Relaxed structures: ScNi2

In ScNi2, one Sc atom in 8 was replaced by Ti, Zr or Nb. All runs used one cell of 24 atoms, in which the atoms and the lattice relaxed.

Ti substituting for Sc in ScNi2 (Fd-3m), 1 in 8, relaxed in r2SCAN (VASP):
{"group": "P-43m", "cell": {"a": 6.829}, "sites": [["Ni", "4e", 0.3748, 0.3748, 0.6252], ["Ni", "12i", 0.1231, 0.1231, 0.6287], ["Sc", "3c", 0, 0.5, 0.5], ["Sc", "4e", 0.2478, 0.2478, 0.2478], ["Ti", "1a", 0, 0, 0]]}

Zr substituting for Sc in ScNi2 (Fd-3m), 1 in 8, relaxed in r2SCAN (VASP):
{"group": "P-43m", "cell": {"a": 6.86}, "sites": [["Ni", "4e", 0.3748, 0.3748, 0.6252], ["Ni", "12i", 0.1241, 0.1241, 0.6261], ["Sc", "3c", 0, 0.5, 0.5], ["Sc", "4e", 0.2527, 0.2527, 0.2527], ["Zr", "1a", 0, 0, 0]]}

Zr substituting for Sc in ScNi2 (Fd-3m), 1 in 8, relaxed in PBEsol (VASP):
{"group": "P-43m", "cell": {"a": 6.818}, "sites": [["Ni", "4e", 0.3749, 0.3749, 0.6251], ["Ni", "12i", 0.1242, 0.1242, 0.626], ["Sc", "3c", 0, 0.5, 0.5], ["Sc", "4e", 0.2526, 0.2526, 0.2526], ["Zr", "1a", 0, 0, 0]]}

Nb substituting for Sc in ScNi2 (Fd-3m), 1 in 8, relaxed in r2SCAN (VASP):
{"group": "P-43m", "cell": {"a": 6.838}, "sites": [["Nb", "1a", 0, 0, 0], ["Ni", "4e", 0.3747, 0.3747, 0.6253], ["Ni", "12i", 0.1228, 0.1228, 0.629], ["Sc", "3c", 0, 0.5, 0.5], ["Sc", "4e", 0.2499, 0.2499, 0.2499]]}

Nb substituting for Sc in ScNi2 (Fd-3m), 1 in 8, relaxed in PBEsol (VASP):
{"group": "P-43m", "cell": {"a": 6.797}, "sites": [["Nb", "1a", 0, 0, 0], ["Ni", "4e", 0.3748, 0.3748, 0.6252], ["Ni", "12i", 0.1229, 0.1229, 0.6287], ["Sc", "3c", 0, 0.5, 0.5], ["Sc", "4e", 0.2499, 0.2499, 0.2499]]}
